Relaxed structures from a DFT study of GaAs (F-43m) with S on 3.7% of the As sites (8.1×10²⁰ cm⁻³); periodic array of neutral dopants, at the undoped r2SCAN lattice

They can include metastable forms, forms that only their symmetry keeps from distorting, and reference structures, such as a clean host or a free molecule. Many lattices were held, and may come from another functional.

A doped cell (Ga27As26S), relaxed in r2SCAN on the undoped crystal's lattice:
{"group": "F-43m", "cell": {"a": 17.004}, "sites": [["As", "16e", 0.0832, 0.0832, 0.4168], ["As", "16e", 0.0834, 0.0834, 0.0834], ["As", "24g", 0.0835, 0.25, 0.25], ["As", "48h", 0.0836, 0.0836, 0.7492], ["Ga", "4b", 0, 0, 0.5], ["Ga", "16e", 0.1658, 0.1658, 0.8342], ["Ga", "16e", 0.1667, 0.1667, 0.1667], ["Ga", "24f", 0, 0, 0.1663], ["Ga", "48h", 0.0005, 0.1667, 0.3333], ["S", "4d", 0.25, 0.25, 0.75]]}
